HfVFe4 (P63/mmc)

The starting structure is that of HfFe2 (P63/mmc), with the Hf on one of its sites replaced by V.

VASP relaxed the atoms and the lattice in PBE, with PBE PAW potentials (V_pv, Fe_pv, Hf_pv), a 520 eV cutoff, Gaussian smearing of 0.1 eV and 7×7×2 k-points along the computed cell's own vectors. The spins are collinear and spin–orbit coupling is left out, so no moment has an orbital part. An atom's moment is the part within a sphere round it, so the atoms' moments needn't add up to the cell's. In a test, such moments on V to Ni lay typically 0.2 to 0.4 μB from measured ordered moments.

Computing times, on virtual CPUs of a shared Intel Xeon server
Method | k-points | Work | Runs | Total CPU time
PBE (VASP) | 7×7×2 | 1 cell of 24 atoms, relaxed | 2 | 4.5 h
A total includes any relaxation, mostly from another method's geometry, and further runs for band edges, spin states, other properties or references, whose cells and meshes can differ.

The PBE formation energy is against the pure elements, each relaxed by the same method, and has no fitted corrections. In a test on known compounds, such values lay typically 0.05 eV per atom from measured enthalpies, and over 0.18 in one case of ten. It doesn't show whether the crystal is stable against other compounds.

The crystal is hexagonal (P63/mmc). Its 24-atom cell in POSCAR format:
HfVFe4
1.0
4.8158 0 0
-2.4079 4.1706 0
0 0 15.694
V Fe Hf
4 16 4
Direct
0 0 0.9136
0 0 0.0864
0 0 0.4136
0 0 0.5864
0.6667 0.3333 0.8752
0.3333 0.6667 0.1248
0.3333 0.6667 0.3752
0.6667 0.3333 0.6248
0.5 0 0
0 0.5 0
0.5 0.5 0
0.5 0 0.5
0 0.5 0.5
0.5 0.5 0.5
0.8365 0.6731 0.75
0.3269 0.1635 0.75
0.8365 0.1635 0.75
0.1635 0.3269 0.25
0.6731 0.8365 0.25
0.1635 0.8365 0.25
0.6667 0.3333 0.1521
0.3333 0.6667 0.8479
0.3333 0.6667 0.6521
0.6667 0.3333 0.3479

Spin moments in μB, in the same order of atoms:
PBE: −1.30 −1.30 −1.30 −1.30 1.72 1.72 1.72 1.72 1.56 1.56 1.56 1.56 1.56 1.56 1.87 1.87 1.87 1.87 1.87 1.87 −0.37 −0.37 −0.37 −0.37

Net spin moment of the 24-atom cell: PBE gives 19.47 μB
Formation energy: PBE gives −0.182 eV/atom
Volume: PBE gives 13.13 Å³ per atom

In PBE the state given has antiparallel spins that don't cancel, and no gap or one of under 0.1 eV. Its spins started with sizes of 2.5 μB on V and 3 μB on Fe. The crystal was relaxed from a start with parallel spins. No other order was tried, so the true one is left open. The relaxation kept the symmetry of the atoms and their starting spins. Any distortions of under 0.02 Å were then averaged out.